Relaxed structures: BaZnO2

Films of BaZnO2 with (010) faces were cut to different thicknesses. Each has the bulk's composition, and bare surfaces. Indices refer to the conventional cell of the ordered crystal (Pna21). The in-plane lattice was held at the bulk's, and all atoms relaxed.

BaZnO2 (Pna21), relaxed in HSE06:
{"group": "Pna2_1", "cell": {"a": 6.367, "b": 7.379, "c": 5.859}, "sites": [["Ba", "4a", 0.1333, 0.1121, 0.9992], ["O", "4a", 0.0079, 0.5875, 0.333], ["O", "4a", 0.1198, 0.1602, 0.4415], ["Zn", "4a", 0.0724, 0.631, 0.0069]]}

The (010) surface of BaZnO2 (Pna21), 3.7 Å film, relaxed in HSE06:
8
Lattice="5.86 0 0 0 6.3692 0 0 0 15.3063" pbc="T T F"
Ba 5.853 2.572 6.436
O 3.39 2.472 6.873
O 0.958 0.439 7.046
Zn 2.804 0.743 7.299
Zn 5.734 5.626 8.007
O 3.888 5.93 8.26
O 0.46 3.897 8.433
Ba 2.923 3.797 8.871

The (010) surface of BaZnO2 (Pna21), 3.7 Å film, relaxed in PBEsol:
8
Lattice="5.811 0 0 0 6.3071 0 0 0 15.3063" pbc="T T F"
Ba 5.81 2.546 6.432
O 3.348 2.476 6.861
O 0.954 0.411 7.018
Zn 2.785 0.75 7.305
Zn 5.69 5.557 8.001
O 3.859 5.896 8.288
O 0.442 3.831 8.445
Ba 2.905 3.762 8.875

The (010) surface of BaZnO2 (Pna21), 3.7 Å film, relaxed in r2SCAN:
8
Lattice="5.8618 0 0 0 6.3401 0 0 0 15.3063" pbc="T T F"
Ba 5.86 2.54 6.435
O 3.352 2.488 6.842
O 0.983 0.387 7.033
Zn 2.814 0.755 7.292
Zn 5.745 5.585 8.014
O 3.914 5.953 8.274
O 0.421 3.852 8.465
Ba 2.929 3.8 8.871

The (010) surface of BaZnO2 (Pna21), 3.7 Å film, relaxed in r2SCAN+D3(BJ):
8
Lattice="5.8384 0 0 0 6.3065 0 0 0 15.3063" pbc="T T F"
Ba 0.01 2.543 6.423
O 3.335 2.48 6.831
O 0.973 0.374 7.005
Zn 2.8 0.746 7.285
Zn 5.719 5.561 8.021
O 3.892 5.933 8.301
O 0.416 3.826 8.475
Ba 2.93 3.763 8.884

The (010) surface of BaZnO2 (Pna21), 7.3 Å film, relaxed in HSE06:
16
Lattice="5.86 0 0 0 6.3692 0 0 0 18.9623" pbc="T T F"
O 3.324 2.438 6.488
Ba 5.824 2.275 6.581
Zn 2.819 0.766 7.105
O 1.07 0.123 7.195
O 3.962 6.268 8.34
Ba 2.897 4.031 8.369
O 0.27 3.766 8.627
Zn 5.843 5.809 8.682
O 0.27 0.582 10.335
Zn 5.843 2.624 10.281
Ba 2.897 0.846 10.594
O 3.962 3.084 10.622
O 1.07 3.308 11.767
Zn 2.819 3.951 11.858
Ba 5.824 5.459 12.381
O 3.324 5.623 12.475

The (010) surface of BaZnO2 (Pna21), 7.3 Å film, relaxed in PBEsol:
16
Lattice="5.811 0 0 0 6.3071 0 0 0 18.9623" pbc="T T F"
O 3.181 2.524 6.529
Ba 5.659 2.027 6.756
Zn 2.742 0.855 7.13
O 1.188 6.197 7.271
O 4.091 0.119 8.25
Ba 2.854 4.17 8.32
O 0.262 3.672 8.622
Zn 0.005 5.663 8.741
Zn 0.005 2.51 10.222
O 0.262 0.519 10.34
Ba 2.854 1.017 10.642
O 4.091 3.273 10.713
O 1.188 3.043 11.691
Zn 2.742 4.009 11.832
Ba 5.659 5.181 12.207
O 3.181 5.677 12.433

The (010) surface of BaZnO2 (Pna21), 7.3 Å film, relaxed in r2SCAN:
16
Lattice="5.8618 0 0 0 6.3401 0 0 0 18.9623" pbc="T T F"
O 3.196 2.527 6.509
Ba 5.721 2.057 6.719
Zn 2.78 0.847 7.107
O 1.209 6.251 7.29
O 4.131 0.101 8.213
Ba 2.878 4.178 8.325
O 0.244 3.7 8.629
Zn 5.859 5.699 8.731
Zn 5.859 2.529 10.231
O 0.244 0.53 10.333
Ba 2.878 1.008 10.637
O 4.131 3.271 10.75
O 1.209 3.081 11.672
Zn 2.78 4.018 11.855
Ba 5.721 5.227 12.243
O 3.196 5.697 12.453

The (010) surface of BaZnO2 (Pna21), 7.3 Å film, relaxed in r2SCAN+D3(BJ):
16
Lattice="5.8384 0 0 0 6.3065 0 0 0 18.9623" pbc="T T F"
O 3.176 2.517 6.491
Ba 5.705 2.055 6.697
Zn 2.77 0.842 7.105
O 1.198 6.214 7.285
O 4.111 0.11 8.225
Ba 2.873 4.148 8.329
O 0.244 3.671 8.621
Zn 5.837 5.669 8.736
Zn 5.837 2.515 10.226
O 0.244 0.518 10.341
Ba 2.873 0.994 10.634
O 4.111 3.263 10.737
O 1.198 3.061 11.677
Zn 2.77 3.995 11.857
Ba 5.705 5.208 12.265
O 3.176 5.671 12.471

The (010) surface of BaZnO2 (Pna21), 11.0 Å film, relaxed in HSE06:
24
Lattice="5.86 0 0 0 6.3692 0 0 0 22.6183" pbc="T T F"
Ba 5.771 2.732 6.504
O 0.849 0.479 6.941
O 3.306 2.637 6.872
Zn 2.652 0.919 7.267
Zn 5.745 6.068 8.431
O 3.771 6.34 8.496
O 0.201 4.029 8.664
Ba 2.938 4.069 8.88
O 0.46 0.737 10.056
Zn 0.114 2.652 10.122
Ba 2.978 1.036 10.818
O 4.37 3.149 11.114
O 1.44 3.22 11.504
Ba 0.048 5.333 11.801
Zn 3.044 3.717 12.496
O 3.39 5.632 12.562
Ba 0.008 2.3 13.738
O 3.131 2.34 13.954
O 0.841 0.029 14.122
Zn 2.815 0.302 14.187
Zn 5.582 5.451 15.351
O 0.376 3.732 15.747
O 3.779 5.89 15.677
Ba 2.841 3.637 16.114

The (010) surface of BaZnO2 (Pna21), 11.0 Å film, relaxed in r2SCAN+D3(BJ):
24
Lattice="5.8384 0 0 0 6.3065 0 0 0 22.6183" pbc="T T F"
Ba 5.738 2.709 6.506
O 0.839 0.424 6.917
O 3.231 2.642 6.876
Zn 2.613 0.917 7.281
Zn 5.723 6 8.424
O 3.77 0.015 8.495
O 0.152 3.991 8.678
Ba 2.923 4.042 8.912
O 0.488 0.727 10.026
Zn 0.128 2.618 10.105
Ba 3.005 1.023 10.823
O 4.423 3.105 11.189
O 1.504 3.202 11.429
Ba 0.086 5.284 11.796
Zn 3.047 3.689 12.513
O 3.407 5.579 12.593
Ba 0.004 2.264 13.706
O 3.071 2.315 13.941
O 0.851 6.292 14.124
Zn 2.803 0.307 14.194
Zn 5.532 5.39 15.337
O 0.312 3.665 15.742
O 3.758 5.882 15.701
Ba 2.819 3.598 16.113
